Relaxed structures: CdHg4SeTe4

Films of CdHg4SeTe4 were cut with (010) or (100) faces. Each has the bulk's composition, and bare surfaces. Indices refer to the conventional cell of the ordered crystal (Imm2). On the tetragonal axes of the simpler crystal in which Se and Te aren't told apart, (010) is of the type {100} and (100) is of the type {100}. The in-plane lattice was held at the bulk's, and all atoms relaxed.

The (100) surface of CdHg4SeTe4 (Imm2), 9.1 Å film, relaxed in r2SCAN:
40
Lattice="32.2594 0 0 0 4.6069 0 0 0 19.8425" pbc="T T F"
Te 8.261 0 6.059
Te 27.463 0 6.155
Se 1.686 0 6.28
Te 14.855 0 6.3
Te 20.887 0 6.311
Hg 2.794 2.303 7.035
Hg 9.487 2.303 7.083
Cd 28.702 2.303 7.113
Hg 16.029 2.303 7.329
Hg 22.169 2.303 7.268
Hg 6.437 0 8.133
Hg 25.754 0 8.346
Hg 0.126 0 8.381
Cd 13.076 0 8.459
Hg 19.274 0 8.563
Te 4.934 2.303 8.801
Te 30.828 2.303 8.901
Te 11.497 2.303 8.97
Se 17.935 2.303 9.131
Te 24.271 2.303 9.064
Se 1.806 0 10.711
Te 8.141 0 10.779
Te 14.699 0 10.942
Te 27.626 0 10.872
Te 21.064 0 11.041
Hg 3.144 2.303 11.279
Cd 29.206 2.303 11.383
Hg 9.624 2.303 11.497
Hg 16.255 2.303 11.461
Hg 22.567 2.303 11.71
Hg 32.159 0 12.514
Hg 6.039 0 12.574
Cd 12.572 0 12.729
Hg 18.923 0 12.807
Hg 25.617 0 12.76
Te 4.757 2.303 13.532
Te 30.985 2.303 13.542
Se 17.815 2.303 13.562
Te 11.333 2.303 13.687
Te 24.391 2.303 13.783

The (100) surface of CdHg4SeTe4 (Imm2), 9.1 Å film, relaxed in PBEsol:
40
Lattice="31.9534 0 0 0 4.5631 0 0 0 19.8425" pbc="T T F"
Te 8.118 0 6.117
Te 27.169 0 6.207
Se 1.623 0 6.313
Te 14.674 0 6.334
Te 20.657 0 6.336
Hg 2.739 2.282 7.022
Hg 9.364 2.282 7.074
Cd 28.434 2.282 7.116
Hg 21.946 2.282 7.241
Hg 15.864 2.282 7.335
Hg 6.46 0 8.327
Hg 0.176 0 8.491
Cd 12.975 0 8.528
Hg 25.605 0 8.493
Hg 19.175 0 8.672
Te 4.868 2.282 8.781
Te 11.372 2.282 8.946
Te 30.535 2.282 8.896
Te 24.034 2.282 9.032
Se 17.77 2.282 9.106
Se 1.793 0 10.737
Te 8.057 0 10.811
Te 14.558 0 10.946
Te 27.348 0 10.896
Te 20.844 0 11.061
Hg 3.199 2.282 11.17
Hg 9.629 2.282 11.35
Cd 28.951 2.282 11.315
Hg 16.153 2.282 11.351
Hg 22.437 2.282 11.516
Hg 31.84 0 12.507
Hg 5.97 0 12.602
Cd 12.457 0 12.726
Hg 18.715 0 12.821
Hg 25.34 0 12.769
Te 4.68 2.282 13.507
Se 17.6 2.282 13.529
Te 30.65 2.282 13.508
Te 11.193 2.282 13.635
Te 24.095 2.282 13.726
